Tetragonal Pb4BeS4Te from first principles

Pb4BeS4Te was built from Pb4HgS4Te (I4/m; itself made from PbS by substitution) by replacing Hg by Be.

Method
Structure relaxed by r2SCAN in the program VASP. Also run on that structure: the hybrid HSE06 (VASP). Relaxed separately: PBEsol (VASP).

Computing times, on virtual CPUs of a shared Intel Xeon server
Method | k-points | One run
r2SCAN (VASP) | 6×6×6 | not given
r2SCAN (GPAW) | 6×6×6 | 18 min on 8 CPUs
PBEsol (VASP) | 6×6×6 | not given
mBEEF (VASP) | 6×6×6 | not given
HSE06 (VASP) | 6×6×6 | not given
One run is the wall time to compute the 10-atom cell from scratch, at fixed geometry with those k-points, plus any analysis of its bands, orbitals and charges, which differs between methods. HSE06 (VASP) takes its exact exchange from every second k-point along each axis.

A machine-learned potential finds that this structure, once disturbed, distorts and gains at least 91 meV per atom. Spin-orbit coupling is left out of the properties listed below, though the crystal holds Pb and Te. The formation energy's elemental references include the S8 molecule.

Structure
The crystal is tetragonal (I4/m). Its primitive cell in POSCAR format:
Pb4BeS4Te
1.0
-4.6546 4.6546 2.9313
4.6546 -4.6546 2.9313
4.6546 4.6546 -2.9313
S Te Be Pb
4 1 1 4
Direct
0.6022 0.2667 0.869
0.2667 0.3978 0.6645
0.7333 0.6022 0.3355
0.3978 0.7333 0.131
0 0 0
0.5 0.5 0
0.112 0.686 0.798
0.686 0.888 0.574
0.314 0.112 0.426
0.888 0.314 0.202

Be has 4 S at 2.37 and 2 Te at 2.93 Å.

Stability
At 0 K, the machine-learned potential MACE-MPA-0 finds it unstable, with imaginary vibration at the zone centre (down to 251i cm⁻¹).

Properties
Property | r2SCAN | HSE06 | PBEsol
Band gap (eV) | 0.87 | 1.13 | 0.45
Formation energy (eV/atom) | −0.501 | n/a | −0.403
Volume per atom (Å³) | 25.40 | n/a | 24.23
Harmonic-mean electron mass (m_e) | 0.259 | n/a | 0.250
Harmonic-mean hole mass (m_e) | 0.44 | n/a | 0.46

In r2SCAN the gap is indirect; the valence edge is mainly S p; the conduction edge is mainly Pb p.